Relaxed structures from a DFT study of interstitial Ru in LiNbO3 (R3c)

They can include metastable forms and reference structures, such as a clean host or a free molecule. Learned potentials proposed many of the starting structures, and made any amorphous part.

A periodic cell (Li16Nb16O48Ru, charge +4, net moment 2 μB), relaxed in HSE06:
81
Lattice="-5.1376 -8.8986 0 -10.2753 0 0 -5.1376 -2.9662 -9.2559" pbc="T T T"
Li -10.263 -2.975 -9.253
Nb -17.86 -10.308 -8.814
Nb -15.421 -5.903 -8.581
Nb -10.391 -5.872 -8.563
Nb -12.879 -10.401 -8.534
O -17.425 -8.868 -7.662
O -11.977 -6.126 -7.661
O -6.808 -6.138 -7.662
O -9.738 -4.372 -7.65
O -14.486 -10.561 -7.629
O -9.4 -10.38 -7.575
O -12.099 -8.854 -7.631
O -9.415 -7.31 -7.627
O -14.432 -7.241 -7.645
O -14.794 -4.378 -7.627
O -6.704 -2.768 -7.644
O -11.946 -2.674 -7.627
Li -15.466 -8.922 -6.977
Li -12.817 -4.402 -6.983
Li -7.806 -4.382 -6.985
Ru -10.266 -8.902 -6.716
Li -17.967 -10.356 -6.285
Nb -13.005 -7.376 -6.255
Nb -7.652 -7.278 -6.278
Nb -5.151 -3.07 -6.245
Nb -10.31 -2.953 -6.205
O -11.166 -7.678 -5.452
O -10.939 -10.281 -5.409
O -8.741 -8.784 -5.422
O -16.182 -10.32 -5.347
O -13.897 -8.705 -5.343
O -16.406 -7.607 -5.33
O -13.493 -5.887 -5.318
O -8.381 -5.869 -5.346
O -6.154 -4.262 -5.305
O -11.332 -4.243 -5.342
O -8.684 -3.163 -5.331
O -13.784 -3.058 -5.343
Li -12.897 -10.355 -4.688
Li -10.317 -5.902 -4.71
Li -5.152 -5.931 -4.536
Li -2.605 -1.504 -4.185
Nb -15.474 -8.895 -3.883
Nb -12.854 -4.424 -3.871
Nb -7.729 -4.402 -3.898
Nb -10.305 -8.886 -3.782
O -4.232 -4.649 -3.059
O -11.956 -9.063 -3.005
O -6.821 -9.123 -2.985
O -14.857 -7.359 -3.045
O -9.635 -7.359 -3.021
O -11.854 -5.734 -3.026
O -6.75 -5.717 -3.019
O -9.386 -4.63 -3.008
O -7.118 -2.885 -3.025
O -9.31 -1.292 -3.014
O -12.257 -2.903 -2.949
O -4.181 -1.305 -2.945
Li -12.927 -7.342 -2.527
Li -10.32 -2.916 -2.386
Li -7.692 -7.416 -2.334
Li -5.186 -2.992 -2.341
Nb -5.202 -5.899 -1.606
Nb -10.223 -5.824 -1.635
Nb -7.775 -1.455 -1.599
Nb -2.599 -1.488 -1.493
O -13.794 -6.12 -0.765
O -13.555 -8.844 -0.683
O -8.358 -8.833 -0.65
O -11.255 -7.252 -0.746
O -6.177 -7.205 -0.717
O -8.67 -6.106 -0.678
O -10.931 -4.393 -0.676
O -5.799 -4.365 -0.735
O -8.753 -2.776 -0.692
O -6.137 -1.677 -0.694
O -3.589 -2.778 -0.624
O -11.221 -1.676 -0.642
Li -5.198 -8.842 -0.068
Li -7.7 -4.426 -0.063
Li -2.628 -4.436 -0.065

A periodic cell (Li16Nb16O48Ru, charge +6, net moment 2 μB), relaxed in DD-RSH-CAM:
81
Lattice="-5.1376 -8.8986 0 -10.2753 0 0 -5.1376 -2.9662 -9.2559" pbc="T T T"
Li -17.897 -7.398 -9.125
Li -10.264 -2.91 -8.824
Nb -17.947 -10.371 -8.509
Nb -15.325 -5.958 -8.537
Nb -10.194 -5.872 -8.536
Nb -12.776 -10.352 -8.379
O -9.261 -10.617 -7.653
O -17.316 -8.855 -7.666
O -9.199 -7.163 -7.675
O -11.853 -6.16 -7.66
O -6.68 -6.18 -7.681
O -14.422 -10.569 -7.598
O -12.117 -8.86 -7.596
O -14.32 -7.214 -7.645
O -14.736 -4.399 -7.635
O -9.635 -4.37 -7.633
O -11.757 -2.759 -7.58
O -6.662 -2.808 -7.638
Li -10.122 -8.87 -7.142
Li -15.383 -8.813 -7.088
Li -7.699 -4.503 -7.116
Li -12.783 -4.44 -7.072
Nb -12.698 -7.324 -6.277
Nb -5.067 -3.1 -6.274
Nb -7.63 -7.366 -6.234
Nb -10.356 -2.889 -6.174
O -10.873 -10.376 -5.376
O -8.665 -8.697 -5.394
O -8.251 -5.838 -5.378
O -13.788 -8.646 -5.302
O -16.309 -7.606 -5.328
O -11.144 -7.591 -5.314
O -13.369 -5.859 -5.331
O -6.069 -4.285 -5.283
O -11.222 -4.241 -5.276
O -13.75 -3.215 -5.308
O -8.616 -3.081 -5.316
O -16.032 -10.314 -5.236
Li -15.284 -5.935 -4.826
Li -10.178 -5.92 -4.762
Li -17.957 -10.355 -4.746
Li -12.796 -10.307 -4.637
Nb -10.236 -9.078 -4.193
Nb -7.812 -4.241 -4.099
Nb -15.196 -8.806 -4.029
Nb -12.806 -4.463 -3.976
O -12.173 -2.904 -3.05
O -11.714 -9.096 -3.017
O -6.818 -8.892 -2.955
O -14.806 -7.306 -3.026
O -11.76 -5.745 -3.011
O -9.245 -4.709 -3.041
O -4.156 -4.705 -3.024
O -7.064 -2.94 -3.03
O -4.084 -1.259 -3.04
O -9.19 -1.195 -3.017
O -9.355 -7.461 -2.931
O -6.859 -5.94 -2.949
Li -12.758 -7.504 -2.396
Li -5.169 -2.957 -2.406
Li -10.131 -2.899 -2.331
Ru -7.681 -7.492 -2.076
Li -10.257 -8.979 -1.663
Nb -10.347 -5.893 -1.654
Nb -2.46 -1.667 -1.68
Nb -4.914 -5.846 -1.591
Nb -7.657 -1.458 -1.585
O -8.304 -8.794 -0.838
O -6.169 -7.255 -0.82
O -8.507 -6.239 -0.814
O -5.698 -4.423 -0.753
O -13.365 -8.817 -0.722
O -11.117 -7.298 -0.734
O -13.674 -6.124 -0.665
O -10.795 -4.441 -0.676
O -3.517 -2.759 -0.693
O -8.659 -2.74 -0.711
O -11.17 -1.724 -0.74
O -5.982 -1.62 -0.732
Li -15.335 -8.925 -0.127
Li -7.61 -4.394 -0.099

A periodic cell (Li16Nb16O48Ru, charge +4, net moment 2 μB), relaxed in DD-RSH-CAM:
81
Lattice="-5.1376 -8.8986 0 -10.2753 0 0 -5.1376 -2.9662 -9.2559" pbc="T T T"
Nb -17.863 -10.301 -8.807
Nb -15.419 -5.903 -8.586
Nb -10.392 -5.88 -8.56
Nb -12.871 -10.403 -8.534
O -17.437 -8.87 -7.66
O -6.796 -6.157 -7.661
O -11.968 -6.14 -7.664
O -14.468 -10.58 -7.63
O -9.394 -10.383 -7.563
O -12.11 -8.863 -7.624
O -9.419 -7.297 -7.618
O -14.425 -7.221 -7.641
O -14.819 -4.381 -7.622
O -9.762 -4.379 -7.648
O -6.699 -2.755 -7.647
O -11.947 -2.654 -7.619
Li -15.461 -8.931 -6.984
Li -12.816 -4.401 -6.991
Li -7.812 -4.377 -6.988
Ru -10.266 -8.904 -6.718
Li -17.965 -10.352 -6.283
Nb -13.01 -7.374 -6.259
Nb -7.648 -7.28 -6.281
Nb -5.149 -3.062 -6.247
Nb -10.315 -2.952 -6.207
O -11.175 -7.697 -5.458
O -10.924 -10.273 -5.416
O -8.758 -8.765 -5.438
O -16.163 -10.324 -5.349
O -13.904 -8.686 -5.344
O -16.422 -7.624 -5.326
O -13.466 -5.894 -5.313
O -8.354 -5.87 -5.346
O -11.337 -4.226 -5.34
O -6.162 -4.228 -5.298
O -8.703 -3.179 -5.328
O -13.796 -3.074 -5.347
Li -12.902 -10.355 -4.695
Li -10.311 -5.9 -4.718
Li -5.151 -5.929 -4.532
Li -2.602 -1.511 -4.177
Nb -15.474 -8.897 -3.884
Nb -12.85 -4.425 -3.873
Nb -7.728 -4.399 -3.895
Nb -10.304 -8.888 -3.783
O -4.217 -4.668 -3.058
O -11.94 -9.076 -3
O -6.807 -9.141 -2.987
O -14.875 -7.362 -3.046
O -9.658 -7.365 -3.016
O -11.849 -5.715 -3.021
O -6.739 -5.696 -3.018
O -9.37 -4.65 -3.003
O -7.142 -2.888 -3.019
O -9.304 -1.27 -3.011
O -12.276 -2.906 -2.949
O -4.17 -1.287 -2.949
Li -12.929 -7.338 -2.533
Li -10.32 -2.914 -2.396
Li -7.689 -7.418 -2.34
Li -5.186 -2.994 -2.346
Nb -5.205 -5.901 -1.604
Nb -10.218 -5.823 -1.631
Nb -7.774 -1.455 -1.594
Nb -2.601 -1.489 -1.494
O -13.809 -6.135 -0.761
O -13.533 -8.848 -0.678
O -11.265 -7.224 -0.736
O -6.183 -7.19 -0.72
O -8.681 -6.121 -0.678
O -10.907 -4.394 -0.675
O -5.779 -4.37 -0.733
O -8.762 -2.754 -0.687
O -6.15 -1.696 -0.692
O -8.336 -8.838 -0.648
O -3.595 -2.759 -0.623
O -11.237 -1.696 -0.639
Li -5.199 -8.844 -0.085
Li -7.698 -4.427 -0.073
Li -2.631 -4.434 -0.077
Li -5.121 -0.011 -0.002
